Relaxed structures: MnAu2Al

Films of MnAu2Al with (110) faces were cut to different thicknesses. Each has the bulk's composition, and bare surfaces. The in-plane lattice was held at the bulk's, and all atoms relaxed.

MnAu2Al (Fm-3m), spin-polarized, relaxed in PBEsol (GPAW):
{"group": "Fm-3m", "cell": {"a": 6.314}, "sites": [["Al", "4a", 0, 0, 0], ["Au", "8c", 0.25, 0.25, 0.25], ["Mn", "4b", 0, 0, 0.5]]}

The (110) surface of MnAu2Al (Fm-3m), 4.4 Å film, spin-polarized, relaxed in PBEsol (GPAW):
8
Lattice="4.4645 0 0 0 6.3138 0 0 0 15.2249" pbc="T T F"
Mn 2.232 0 6.476
Au 0 1.618 6.462
Au 0 4.695 6.462
Al 2.232 3.157 6.634
Al 0 0 8.591
Mn 0 3.157 8.749
Au 2.232 1.538 8.763
Au 2.232 4.775 8.763

The (110) surface of MnAu2Al (Fm-3m), 6.7 Å film, spin-polarized, relaxed in PBEsol (GPAW):
12
Lattice="4.4645 0 0 0 6.3138 0 0 0 17.4499" pbc="T T F"
Mn 2.232 0 6.384
Au 0 1.564 6.505
Au 0 4.75 6.505
Al 2.232 3.157 6.568
Al 0 0 8.725
Au 2.232 1.525 8.725
Mn 0 3.157 8.725
Au 2.232 4.788 8.725
Au 0 1.564 10.945
Al 2.232 3.157 10.881
Au 0 4.75 10.945
Mn 2.232 0 11.066

The (110) surface of MnAu2Al (Fm-3m), 8.9 Å film, spin-polarized, relaxed in PBEsol (GPAW):
16
Lattice="4.4645 0 0 0 6.3138 0 0 0 19.6748" pbc="T T F"
Mn 2.232 0 6.438
Au 0 1.579 6.465
Au 0 4.735 6.465
Al 2.232 3.157 6.568
Al 0 0 8.643
Mn 0 3.157 8.655
Au 2.232 1.557 8.785
Au 2.232 4.756 8.785
Au 0 1.599 10.889
Au 0 4.714 10.889
Mn 2.232 0 11.019
Al 2.232 3.157 11.032
Al 0 0 13.106
Au 2.232 1.578 13.209
Mn 0 3.157 13.237
Au 2.232 4.736 13.209
